Crystal record: Ge3S5Se (P31m)

This crystal was built from Sn3S5Se (P31m; itself made from SnS2 by substitution) by replacing Sn by Ge.

Method
r2SCAN+D3(BJ): meta-GGA DFT (our DFT code), gave the structure
G0W0@PBEsol: many-body GW (VASP), at the r2SCAN+D3(BJ) geometry
rVV10: plane-wave DFT (our DFT code), relaxed for itself

Computing times, on virtual CPUs of a shared AMD EPYC server
Method | k-points | One run
r2SCAN+D3(BJ) (our DFT code) | 6×6×6 | 63 s on 1 CPU
rVV10 (our DFT code) | 6×6×6 | 40 s on 1 CPU
r2SCAN (our DFT code) | 6×6×6 | 39 s on 1 CPU
r2SCAN-L (VASP) | 6×6×6 | not given
HISS (our DFT code) | 3×3×3 | 66 s on 1 CPU
HSE06+D3(BJ) (our DFT code) | 6×6×6 | 70 s on 6 CPUs
G0W0@PBEsol (VASP) | 4×4×3 | not given
QSGW (VASP) | 2×2×2 | not given
One run is the wall time to compute the 9-atom cell from scratch, at fixed geometry with those k-points, plus any analysis of its bands, orbitals and charges, which differs between methods.

The G0W0@PBEsol k-mesh misses a band edge, which was reached by a step of 0.19 eV along the r2SCAN+D3(BJ) bands. The formation energy's elemental references include the S8 molecule.

Structure
data_Ge3S5Se
_symmetry_space_group_name_H-M 'P31m'
_symmetry_Int_Tables_number 157
_cell_length_a 5.955
_cell_length_b 5.955
_cell_length_c 5.941
_cell_angle_alpha 90
_cell_angle_beta 90
_cell_angle_gamma 120
loop_
_atom_site_label
_atom_site_fract_x
_atom_site_fract_y
_atom_site_fract_z
S1 0 0.3332 0.7661
S2 0.3333 0.6667 0.2284
Se1 0 0 0.2523
Ge1 0 0.6616 0.9976

Properties
Property | r2SCAN+D3(BJ) | G0W0@PBEsol | rVV10
Band gap (eV) | 0.77 | 1.28 | 0.32
Formation energy (eV/atom) | −0.325 | n/a | −0.254
Volume per atom (Å³) | 20.27 | n/a | 20.98
Bulk modulus (GPa) | n/a | n/a | 40
Harmonic-mean electron mass (m_e) | 0.354 | n/a | 0.312
Harmonic-mean hole mass (m_e) | 0.47 | n/a | 1.23

In r2SCAN+D3(BJ) the gap is indirect; the valence edge is mainly S p and Se p; the conduction edge is mainly S p and Ge s. QSGW tends to overestimate gaps. The self-consistent QSGW in the program VASP gives a band gap of 1.71 eV.

Stability
At 0 K, r2SCAN+D3(BJ) finds no imaginary vibration at the zone centre.